Relaxed structures: In5P2As3

Hydrostatic pressure was applied to In5P2As3. The atoms and the lattice relaxed at each pressure.

In5P2As3 (Cm), relaxed in HSE06:
{"group": "Cm", "cell": {"a": 14.129, "b": 4.262, "c": 10.433, "beta": 119.53}, "sites": [["As", "2a", 0.0002, 0, 0.0004], ["As", "2a", 0.1003, 0.5, 0.4027], ["As", "2a", 0.4004, 0, 0.598], ["In", "2a", 0.1051, 0.5, 0.6589], ["In", "2a", 0.2029, 0, 0.0505], ["In", "2a", 0.2998, 0.5, 0.442], ["In", "2a", 0.3961, 0, 0.8481], ["In", "2a", 0.4961, 0.5, 0.2506], ["P", "2a", 0.2009, 0, 0.8033], ["P", "2a", 0.2983, 0.5, 0.1955]]}

In5P2As3 (Cm), relaxed in r2SCAN+D3(BJ)-ATM:
{"group": "Cm", "cell": {"a": 14.081, "b": 4.248, "c": 10.397, "beta": 119.55}, "sites": [["As", "2a", 0.0996, 0.5, 0.4021], ["As", "2a", 0.3996, 0, 0.5971], ["As", "2a", 0.4998, 0.5, 0.9995], ["In", "2a", 0.0039, 0, 0.7494], ["In", "2a", 0.1039, 0.5, 0.152], ["In", "2a", 0.2003, 0, 0.558], ["In", "2a", 0.2972, 0.5, 0.9495], ["In", "2a", 0.3949, 0, 0.3411], ["P", "2a", 0.2018, 0, 0.8046], ["P", "2a", 0.2991, 0.5, 0.1967]]}

In5P2As3 (Cm), relaxed in r2SCAN0:
{"group": "Cm", "cell": {"a": 14.043, "b": 4.232, "c": 10.372, "beta": 119.48}, "sites": [["As", "2a", 0.0996, 0.5, 0.4019], ["As", "2a", 0.3997, 0, 0.5973], ["As", "2a", 0.4998, 0.5, 0.9995], ["In", "2a", 0.0038, 0, 0.7495], ["In", "2a", 0.1038, 0.5, 0.152], ["In", "2a", 0.2003, 0, 0.5578], ["In", "2a", 0.2972, 0.5, 0.9496], ["In", "2a", 0.3951, 0, 0.3414], ["P", "2a", 0.2016, 0, 0.8043], ["P", "2a", 0.2991, 0.5, 0.1968]]}

In5P2As3 (Cm), at 1.5 GPa, relaxed in HSE06:
{"group": "Cm", "cell": {"a": 14.021, "b": 4.23, "c": 10.354, "beta": 119.54}, "sites": [["As", "2a", 0.0996, 0.5, 0.4021], ["As", "2a", 0.3996, 0, 0.5971], ["As", "2a", 0.4998, 0.5, 0.9995], ["In", "2a", 0.0039, 0, 0.7493], ["In", "2a", 0.104, 0.5, 0.152], ["In", "2a", 0.2003, 0, 0.5582], ["In", "2a", 0.2971, 0.5, 0.9495], ["In", "2a", 0.3948, 0, 0.3409], ["P", "2a", 0.2018, 0, 0.8047], ["P", "2a", 0.2992, 0.5, 0.1967]]}

In5P2As3 (Cm), at 1.5 GPa, relaxed in PBEsol:
{"group": "Cm", "cell": {"a": 13.965, "b": 4.214, "c": 10.31, "beta": 119.57}, "sites": [["As", "2a", 0.0996, 0.5, 0.4022], ["As", "2a", 0.3995, 0, 0.5968], ["As", "2a", 0.4997, 0.5, 0.9994], ["In", "2a", 0.004, 0, 0.7492], ["In", "2a", 0.104, 0.5, 0.1521], ["In", "2a", 0.2003, 0, 0.5585], ["In", "2a", 0.2971, 0.5, 0.9495], ["In", "2a", 0.3946, 0, 0.3405], ["P", "2a", 0.202, 0, 0.805], ["P", "2a", 0.2992, 0.5, 0.1967]]}

In5P2As3 (Cm), at 1.5 GPa, relaxed in r2SCAN:
{"group": "Cm", "cell": {"a": 14.027, "b": 4.231, "c": 10.357, "beta": 119.55}, "sites": [["As", "2a", 0.0996, 0.5, 0.4021], ["As", "2a", 0.3996, 0, 0.597], ["As", "2a", 0.4997, 0.5, 0.9995], ["In", "2a", 0.0038, 0, 0.7493], ["In", "2a", 0.1039, 0.5, 0.152], ["In", "2a", 0.2003, 0, 0.5581], ["In", "2a", 0.2972, 0.5, 0.9495], ["In", "2a", 0.3949, 0, 0.341], ["P", "2a", 0.2018, 0, 0.8047], ["P", "2a", 0.2991, 0.5, 0.1967]]}

In5P2As3 (Cm), at 1.5 GPa, relaxed in r2SCAN+D3(BJ)-ATM:
{"group": "Cm", "cell": {"a": 13.977, "b": 4.216, "c": 10.32, "beta": 119.55}, "sites": [["As", "2a", 0.0996, 0.5, 0.4021], ["As", "2a", 0.3996, 0, 0.597], ["As", "2a", 0.4997, 0.5, 0.9994], ["In", "2a", 0.0038, 0, 0.7493], ["In", "2a", 0.1039, 0.5, 0.1521], ["In", "2a", 0.2003, 0, 0.5582], ["In", "2a", 0.2972, 0.5, 0.9495], ["In", "2a", 0.3948, 0, 0.3409], ["P", "2a", 0.2018, 0, 0.8047], ["P", "2a", 0.2992, 0.5, 0.1967]]}

In5P2As3 (Cm), at 1.5 GPa, relaxed in r2SCAN0:
{"group": "Cm", "cell": {"a": 13.946, "b": 4.202, "c": 10.299, "beta": 119.48}, "sites": [["As", "2a", 0.0996, 0.5, 0.402], ["As", "2a", 0.3996, 0, 0.5971], ["As", "2a", 0.4997, 0.5, 0.9995], ["In", "2a", 0.0038, 0, 0.7494], ["In", "2a", 0.1038, 0.5, 0.1521], ["In", "2a", 0.2003, 0, 0.5579], ["In", "2a", 0.2973, 0.5, 0.9495], ["In", "2a", 0.395, 0, 0.3413], ["P", "2a", 0.2017, 0, 0.8044], ["P", "2a", 0.2991, 0.5, 0.1968]]}

In5P2As3 (Cm), at 3 GPa, relaxed in HSE06:
{"group": "Cm", "cell": {"a": 13.925, "b": 4.201, "c": 10.282, "beta": 119.54}, "sites": [["As", "2a", 0.0996, 0.5, 0.4022], ["As", "2a", 0.3996, 0, 0.597], ["As", "2a", 0.4997, 0.5, 0.9995], ["In", "2a", 0.0039, 0, 0.7492], ["In", "2a", 0.104, 0.5, 0.1521], ["In", "2a", 0.2003, 0, 0.5583], ["In", "2a", 0.2971, 0.5, 0.9494], ["In", "2a", 0.3947, 0, 0.3407], ["P", "2a", 0.2019, 0, 0.8048], ["P", "2a", 0.2992, 0.5, 0.1967]]}

In5P2As3 (Cm), at 3 GPa, relaxed in PBEsol:
{"group": "Cm", "cell": {"a": 13.866, "b": 4.184, "c": 10.237, "beta": 119.58}, "sites": [["As", "2a", 0.0996, 0.5, 0.4023], ["As", "2a", 0.3995, 0, 0.5967], ["As", "2a", 0.4997, 0.5, 0.9993], ["In", "2a", 0.0039, 0, 0.7491], ["In", "2a", 0.1041, 0.5, 0.1522], ["In", "2a", 0.2003, 0, 0.5587], ["In", "2a", 0.2971, 0.5, 0.9495], ["In", "2a", 0.3946, 0, 0.3404], ["P", "2a", 0.202, 0, 0.8052], ["P", "2a", 0.2992, 0.5, 0.1967]]}

In5P2As3 (Cm), at 3 GPa, relaxed in r2SCAN:
{"group": "Cm", "cell": {"a": 13.929, "b": 4.202, "c": 10.285, "beta": 119.55}, "sites": [["As", "2a", 0.0003, 0, 0.0006], ["As", "2a", 0.1005, 0.5, 0.4031], ["As", "2a", 0.4004, 0, 0.5978], ["In", "2a", 0.1052, 0.5, 0.6592], ["In", "2a", 0.2028, 0, 0.0505], ["In", "2a", 0.2997, 0.5, 0.4417], ["In", "2a", 0.3961, 0, 0.8479], ["In", "2a", 0.4962, 0.5, 0.2508], ["P", "2a", 0.2008, 0, 0.8033], ["P", "2a", 0.2981, 0.5, 0.1952]]}

In5P2As3 (Cm), at 3 GPa, relaxed in r2SCAN+D3(BJ)-ATM:
{"group": "Cm", "cell": {"a": 13.883, "b": 4.188, "c": 10.25, "beta": 119.55}, "sites": [["As", "2a", 0.0996, 0.5, 0.4022], ["As", "2a", 0.3995, 0, 0.5968], ["As", "2a", 0.4997, 0.5, 0.9994], ["In", "2a", 0.0038, 0, 0.7492], ["In", "2a", 0.1039, 0.5, 0.1522], ["In", "2a", 0.2004, 0, 0.5583], ["In", "2a", 0.2972, 0.5, 0.9495], ["In", "2a", 0.3948, 0, 0.3408], ["P", "2a", 0.2019, 0, 0.8049], ["P", "2a", 0.2992, 0.5, 0.1967]]}

In5P2As3 (Cm), at 3 GPa, relaxed in r2SCAN0:
{"group": "Cm", "cell": {"a": 13.857, "b": 4.175, "c": 10.234, "beta": 119.49}, "sites": [["As", "2a", 0.0996, 0.5, 0.402], ["As", "2a", 0.3996, 0, 0.597], ["As", "2a", 0.4997, 0.5, 0.9994], ["In", "2a", 0.0038, 0, 0.7494], ["In", "2a", 0.1039, 0.5, 0.1522], ["In", "2a", 0.2004, 0, 0.5581], ["In", "2a", 0.2973, 0.5, 0.9495], ["In", "2a", 0.3949, 0, 0.3411], ["P", "2a", 0.2018, 0, 0.8046], ["P", "2a", 0.2992, 0.5, 0.1968]]}

In5P2As3 (Cm), at 6 GPa, relaxed in HSE06:
{"group": "Cm", "cell": {"a": 13.755, "b": 4.15, "c": 10.157, "beta": 119.55}, "sites": [["As", "2a", 0.0996, 0.5, 0.4023], ["As", "2a", 0.3995, 0, 0.5967], ["As", "2a", 0.4997, 0.5, 0.9994], ["In", "2a", 0.0038, 0, 0.7491], ["In", "2a", 0.104, 0.5, 0.1523], ["In", "2a", 0.2003, 0, 0.5586], ["In", "2a", 0.2971, 0.5, 0.9494], ["In", "2a", 0.3946, 0, 0.3404], ["P", "2a", 0.202, 0, 0.8052], ["P", "2a", 0.2992, 0.5, 0.1967]]}

In5P2As3 (Cm), at 6 GPa, relaxed in PBEsol:
{"group": "Cm", "cell": {"a": 13.693, "b": 4.133, "c": 10.11, "beta": 119.58}, "sites": [["As", "2a", 0.0997, 0.5, 0.4024], ["As", "2a", 0.3993, 0, 0.5963], ["As", "2a", 0.4996, 0.5, 0.9992], ["In", "2a", 0.0039, 0, 0.7489], ["In", "2a", 0.1041, 0.5, 0.1524], ["In", "2a", 0.2004, 0, 0.559], ["In", "2a", 0.2972, 0.5, 0.9495], ["In", "2a", 0.3945, 0, 0.34], ["P", "2a", 0.2022, 0, 0.8056], ["P", "2a", 0.2993, 0.5, 0.1966]]}

In5P2As3 (Cm), at 6 GPa, relaxed in r2SCAN:
{"group": "Cm", "cell": {"a": 13.759, "b": 4.151, "c": 10.16, "beta": 119.56}, "sites": [["As", "2a", 0.0003, 0, 0.0007], ["As", "2a", 0.1006, 0.5, 0.4034], ["As", "2a", 0.4004, 0, 0.5977], ["In", "2a", 0.1053, 0.5, 0.6595], ["In", "2a", 0.2027, 0, 0.0505], ["In", "2a", 0.2996, 0.5, 0.4414], ["In", "2a", 0.396, 0, 0.8477], ["In", "2a", 0.4962, 0.5, 0.2509], ["P", "2a", 0.2008, 0, 0.8033], ["P", "2a", 0.298, 0.5, 0.1949]]}

In5P2As3 (Cm), at 6 GPa, relaxed in r2SCAN+D3(BJ)-ATM:
{"group": "Cm", "cell": {"a": 13.717, "b": 4.138, "c": 10.128, "beta": 119.56}, "sites": [["As", "2a", 0.0996, 0.5, 0.4023], ["As", "2a", 0.3994, 0, 0.5965], ["As", "2a", 0.4996, 0.5, 0.9993], ["In", "2a", 0.0038, 0, 0.7491], ["In", "2a", 0.104, 0.5, 0.1524], ["In", "2a", 0.2004, 0, 0.5586], ["In", "2a", 0.2973, 0.5, 0.9495], ["In", "2a", 0.3947, 0, 0.3404], ["P", "2a", 0.202, 0, 0.8052], ["P", "2a", 0.2992, 0.5, 0.1967]]}

In5P2As3 (Cm), at 6 GPa, relaxed in r2SCAN0:
{"group": "Cm", "cell": {"a": 13.699, "b": 4.128, "c": 10.117, "beta": 119.5}, "sites": [["As", "2a", 0.0996, 0.5, 0.4022], ["As", "2a", 0.3995, 0, 0.5967], ["As", "2a", 0.4997, 0.5, 0.9993], ["In", "2a", 0.0037, 0, 0.7492], ["In", "2a", 0.1039, 0.5, 0.1523], ["In", "2a", 0.2004, 0, 0.5583], ["In", "2a", 0.2973, 0.5, 0.9495], ["In", "2a", 0.3948, 0, 0.3409], ["P", "2a", 0.2019, 0, 0.8049], ["P", "2a", 0.2992, 0.5, 0.1967]]}
